Relaxed structures: SiS2

In SiS2, a fraction x of the Si atoms was replaced by Ge. Every composition used one cell of 9 atoms with 3 of these sites, and the atoms and the lattice relaxed.

GeS2 (P3221), relaxed in PBEsol (VASP):
{"group": "P3_221", "cell": {"a": 5.8, "c": 6.949}, "sites": [["Ge", "3a", 0, 0.4531, "1/3"], ["S", "6c", 0.036, 0.674, 0.6054]]}
